Relaxed structures: ZnNSe3

Hydrostatic pressure was applied to ZnNSe3. The atoms and the lattice relaxed at each pressure.

ZnNSe3 (C2/m), unstable to distortion according to a learned potential, relaxed in PBE+D3(BJ) (VASP):
{"group": "C2/m", "cell": {"a": 5.914, "b": 10.209, "c": 6.812, "beta": 108.7}, "sites": [["N", "4i", 0.0758, 0, 0.2006], ["Se", "4i", 0.2165, 0, 0.7441], ["Se", "8j", 0.2482, 0.3438, 0.7408], ["Zn", "4g", 0, 0.3329, 0]]}

ZnNSe3 (C2/m), at 1.5 GPa, relaxed in PBE+D3(BJ) (VASP):
{"group": "C2/m", "cell": {"a": 5.868, "b": 10.13, "c": 6.67, "beta": 108.82}, "sites": [["N", "4i", 0.0752, 0, 0.2012], ["Se", "4i", 0.2179, 0, 0.7407], ["Se", "8j", 0.2468, 0.3432, 0.7351], ["Zn", "4g", 0, 0.3323, 0]]}

ZnNSe3 (C2/m), at 3 GPa, relaxed in PBE+D3(BJ) (VASP):
{"group": "C2/m", "cell": {"a": 5.828, "b": 10.053, "c": 6.571, "beta": 108.79}, "sites": [["N", "4i", 0.0757, 0, 0.2014], ["Se", "4i", 0.2176, 0, 0.7372], ["Se", "8j", 0.2451, 0.3424, 0.7316], ["Zn", "4g", 0, 0.3326, 0]]}

ZnNSe3 (C2/m), at 4.5 GPa, relaxed in PBE+D3(BJ) (VASP):
{"group": "C2/m", "cell": {"a": 5.789, "b": 9.99, "c": 6.494, "beta": 108.8}, "sites": [["N", "4i", 0.0754, 0, 0.2014], ["Se", "4i", 0.2188, 0, 0.7353], ["Se", "8j", 0.244, 0.3419, 0.7285], ["Zn", "4g", 0, 0.3322, 0]]}
